Relaxed structures from a DFT study of P on La's site in La2O3 (P-3m1)

They can include metastable forms and reference structures, such as a clean host or a free molecule. Learned potentials proposed many of the starting structures, and made any amorphous part.

A periodic cell (La23O36P, charge +1, net moment 1 μB), relaxed in HSE06:
60
Lattice="7.8705 0 -6.1266 -3.9353 6.8161 -6.1266 3.9353 6.8161 6.1266" pbc="T T T"
O 5.9 5.851 -8.498
O 3.957 9.133 -8.315
O 1.977 5.739 -8.211
La 3.951 4.552 -7.634
La 1.856 7.964 -7.53
La 5.916 7.884 -7.409
O 5.716 3.791 -6.287
O 7.585 13.218 -6.257
O 5.85 10.162 -6.16
O 2.021 3.396 -6.128
O 7.758 6.626 -6.089
O 3.986 6.905 -6.142
O -0.081 7.048 -6.111
O 1.983 10.109 -6.116
La 3.982 2.309 -4.658
La -2.104 5.659 -4.721
La 5.949 5.569 -4.592
La 1.939 5.652 -4.578
La -0.026 9.146 -4.636
La 3.93 9.039 -4.541
La 7.898 9.073 -4.541
La 5.93 12.609 -4.531
O 7.919 3.764 -4.196
O 6.575 1.562 -4.101
O -0.092 4.564 -4.068
O -2.649 8.312 -4.148
O 3.929 4.609 -3.968
O 3.967 11.324 -3.98
O 1.956 7.934 -3.938
O 5.914 7.907 -3.941
O 7.844 11.33 -3.92
P 7.895 2.292 -3.766
O 9.669 5.562 -2.35
O 4.032 2.355 -2.299
O -0.001 2.277 -2.187
O 6.103 5.63 -2.189
O 1.897 5.675 -2.183
O -0.107 8.94 -2.213
O 7.917 9.028 -2.165
O 3.923 9.086 -2.105
O 1.952 12.544 -2.108
La 2.06 1.258 -1.561
La -0.128 4.545 -1.563
La 9.906 7.83 -1.562
La 1.937 7.925 -1.554
La 3.93 11.404 -1.56
La 3.979 4.589 -1.526
La 5.946 7.945 -1.529
La -0.06 11.31 -1.507
La 7.922 4.608 -1.191
O 2.434 3.494 -0.101
O 3.952 6.744 0.005
O 8.025 6.809 -0.01
O 1.833 10.258 0.027
La 2.049 5.574 1.42
La 3.922 9.096 1.465
La 5.949 5.765 1.641
O 1.997 7.869 2.097
O 5.908 8.056 2.132
O 3.997 4.563 2.216

A periodic cell (La23O36P, charge +2), relaxed in DD-RSH-CAM:
60
Lattice="7.8705 0 -6.1266 -3.9353 6.8161 -6.1266 3.9353 6.8161 6.1266" pbc="T T T"
O 5.206 8.321 -10.254
O 5.893 5.854 -8.489
O 1.888 5.856 -8.312
O 3.94 9.095 -8.307
La 3.913 4.587 -7.645
La 5.915 7.876 -7.393
La 1.899 7.984 -7.398
O 5.639 3.82 -6.269
O 7.646 13.198 -6.269
O 2.071 3.469 -6.115
O 7.747 6.612 -6.075
O 3.968 6.887 -6.137
O -0.112 7.025 -6.071
O 2.009 10.159 -6.135
O 5.834 10.217 -6.134
La 3.982 2.387 -4.717
La -2.085 5.658 -4.714
La 5.938 5.584 -4.588
La -0.091 9.111 -4.59
La 5.973 12.572 -4.587
La 1.93 5.658 -4.532
La 3.937 9.089 -4.508
La 7.909 9.06 -4.536
O 6.58 1.553 -4.125
O 7.902 3.747 -4.14
O -0.086 4.546 -4.037
O 5.904 7.926 -3.95
O 1.948 7.961 -3.952
O 3.956 11.376 -3.957
O 3.922 4.594 -3.922
O 7.84 11.32 -3.921
P 7.875 2.271 -3.745
O 4.093 2.194 -2.366
O 9.69 5.583 -2.363
O 0.001 2.271 -2.188
O 1.891 5.673 -2.162
O 6.099 5.659 -2.185
O -0.11 8.932 -2.187
O 7.912 9.023 -2.165
O 2.004 12.565 -2.162
O 3.936 9.09 -2.094
La 2.05 1.259 -1.569
La -0.144 4.549 -1.566
La 9.905 7.824 -1.564
La 1.947 7.921 -1.555
La 5.938 7.944 -1.551
La 3.923 11.395 -1.554
La 3.985 4.542 -1.521
La -0.027 11.321 -1.521
La 7.934 4.593 -1.26
O 2.46 3.427 -0.144
O 3.94 6.695 0.007
O 1.86 10.279 0.005
O 8.11 6.812 0.055
La 2.038 5.583 1.413
La 3.933 9.088 1.491
La 5.902 5.727 1.595
O 2.01 7.87 2.09
O 5.95 8.028 2.089
O 3.981 4.536 2.205

A periodic cell (La23O36P, charge +1, net moment 1 μB), relaxed in DD-RSH-CAM:
60
Lattice="7.8705 0 -6.1266 -3.9353 6.8161 -6.1266 3.9353 6.8161 6.1266" pbc="T T T"
O 5.209 8.345 -10.251
O 5.915 5.886 -8.483
O 1.869 5.922 -8.331
O 3.962 9.115 -8.291
La 3.871 4.566 -7.67
La 1.906 8.002 -7.377
La 5.905 7.851 -7.338
O 5.62 3.818 -6.274
O 7.65 13.172 -6.255
O 3.92 6.892 -6.162
O 1.985 10.188 -6.164
O 2.069 3.474 -6.127
O 7.763 6.565 -6.09
O -0.103 7.076 -6.057
O 5.84 10.234 -6.075
La 3.985 2.372 -4.722
La -2.067 5.688 -4.724
La 5.948 5.543 -4.571
La -0.09 9.12 -4.573
La 5.967 12.439 -4.556
La 1.944 5.667 -4.539
La 3.978 9.098 -4.479
La 7.875 9.11 -4.485
O 6.589 1.589 -4.11
O 7.912 3.768 -4.119
O -0.082 4.551 -4.052
O 5.914 7.833 -4.011
O 1.942 7.966 -3.952
O 3.852 11.388 -3.998
O 3.923 4.588 -3.925
O 7.958 11.356 -3.919
P 7.883 2.29 -3.729
O 4.091 2.204 -2.376
O 9.691 5.574 -2.331
O 0.011 2.274 -2.19
O 1.889 5.657 -2.179
O 6.1 5.672 -2.164
O -0.145 8.923 -2.167
O 2.012 12.576 -2.151
O 3.855 9.025 -2.068
O 7.983 8.988 -2.128
La 2.067 1.263 -1.582
La -0.158 4.557 -1.581
La 5.95 8.029 -1.594
La 3.979 11.353 -1.599
La 3.988 4.551 -1.517
La 9.932 7.806 -1.536
La 1.902 7.904 -1.538
La 0.003 11.311 -1.504
La 7.914 4.624 -1.213
O 2.48 3.426 -0.14
O 1.845 10.249 0.007
O 3.881 6.67 0.05
O 8.145 6.811 0.084
La 2.045 5.595 1.435
La 3.904 9.091 1.484
La 5.867 5.742 1.592
O 2.001 7.872 2.107
O 5.939 8.043 2.079
O 3.978 4.535 2.233

A periodic cell (La23O36P), relaxed in DD-RSH-CAM:
60
Lattice="7.8705 0 -6.1266 -3.9353 6.8161 -6.1266 3.9353 6.8161 6.1266" pbc="T T T"
O 5.205 8.326 -9.967
O 5.946 5.808 -8.426
O 1.875 5.826 -8.32
La 3.916 4.561 -7.625
La 5.86 7.906 -7.542
La 1.954 8.013 -7.545
O 3.937 9.087 -7.216
O 2.017 3.432 -6.178
O 5.591 3.674 -6.238
O 7.798 13.225 -6.236
O 4.01 6.506 -6.019
O 7.806 6.505 -6.013
O -0.238 7.031 -6.013
O 6.136 10.44 -6.021
La 3.997 2.305 -4.66
La -2.026 5.714 -4.661
La 3.937 9.087 -4.675
La 1.978 5.647 -4.579
La 5.86 5.582 -4.643
La 7.893 9.112 -4.577
La -0.061 9.179 -4.641
La 6.014 12.504 -4.641
P 7.873 2.272 -4.502
O -0.052 4.54 -4.037
O 1.984 7.967 -4.033
O 5.883 7.956 -4.03
O 3.941 11.339 -4.032
O 3.893 4.509 -3.879
O 7.926 11.337 -3.879
O 6.578 1.556 -3.841
O 7.899 3.752 -3.842
O 4.026 2.17 -2.299
O 9.707 5.651 -2.299
O 0 2.272 -2.242
O 1.891 5.706 -2.206
O 6.076 5.687 -2.193
O -0.08 8.933 -2.193
O 7.889 9.008 -2.204
O 3.936 9.087 -2.168
O 2.031 12.55 -2.206
La 1.973 7.939 -1.6
La 5.914 7.964 -1.597
La 3.924 11.36 -1.597
La 1.986 1.201 -1.537
La -0.063 4.529 -1.534
La 3.959 4.552 -1.497
La 9.886 7.902 -1.535
La -0.003 11.334 -1.498
La 7.931 4.527 -1.416
O 2.356 3.547 -0.11
O 3.933 6.763 -0.055
O 1.924 10.252 -0.053
O 5.599 3.497 0.105
O 8.178 6.915 0.115
La 1.968 5.609 1.466
La 5.871 5.688 1.547
La 3.937 9.089 1.468
O 1.999 7.908 2.088
O 5.927 7.999 2.088
O 3.929 4.601 2.248

A periodic cell (La23O36P, charge +1, net moment 1 μB), relaxed in DD-RSH-CAM:
60
Lattice="7.8705 0 -6.1266 -3.9353 6.8161 -6.1266 3.9353 6.8161 6.1266" pbc="T T T"
O 5.203 8.32 -10.25
O 5.896 5.84 -8.519
O 3.945 9.124 -8.309
O 1.988 5.734 -8.198
La 3.952 4.547 -7.642
La 1.844 7.964 -7.54
La 5.909 7.879 -7.429
O 5.714 3.82 -6.279
O 5.835 10.148 -6.17
O 7.56 13.194 -6.246
O 2.043 3.384 -6.12
O 7.735 6.621 -6.101
O 4.01 6.908 -6.128
O -0.078 7.074 -6.127
O 1.986 10.101 -6.111
La 3.982 2.324 -4.658
La -2.119 5.642 -4.731
La 5.942 5.581 -4.596
La 1.945 5.653 -4.575
La -0.012 9.155 -4.64
La 3.933 9.036 -4.544
La 7.9 9.068 -4.536
La 5.922 12.616 -4.525
O 7.907 3.751 -4.163
O 6.579 1.563 -4.085
O -0.091 4.566 -4.081
O 3.924 4.614 -3.967
O 3.97 11.321 -3.973
O 1.962 7.928 -3.937
O 5.917 7.919 -3.925
O 7.83 11.323 -3.922
P 7.886 2.288 -3.744
O 9.672 5.558 -2.362
O 4.028 2.379 -2.305
O 0 2.277 -2.192
O 6.102 5.639 -2.185
O 1.889 5.674 -2.186
O -0.099 8.938 -2.219
O 7.928 9.021 -2.161
O 3.92 9.091 -2.1
O 1.95 12.545 -2.103
La 2.073 1.264 -1.575
La -0.141 4.548 -1.579
La 9.912 7.811 -1.569
La 1.938 7.923 -1.565
La 3.933 11.41 -1.568
La 3.977 4.6 -1.533
La 5.943 7.953 -1.534
La -0.061 11.307 -1.512
La 7.921 4.602 -1.21
O 2.452 3.509 -0.086
O 3.946 6.74 0.005
O 8.053 6.788 -0.008
O 1.82 10.268 0.04
La 2.06 5.567 1.416
La 3.927 9.093 1.471
La 5.959 5.767 1.648
O 1.999 7.867 2.094
O 5.913 8.058 2.125
O 4.005 4.571 2.217
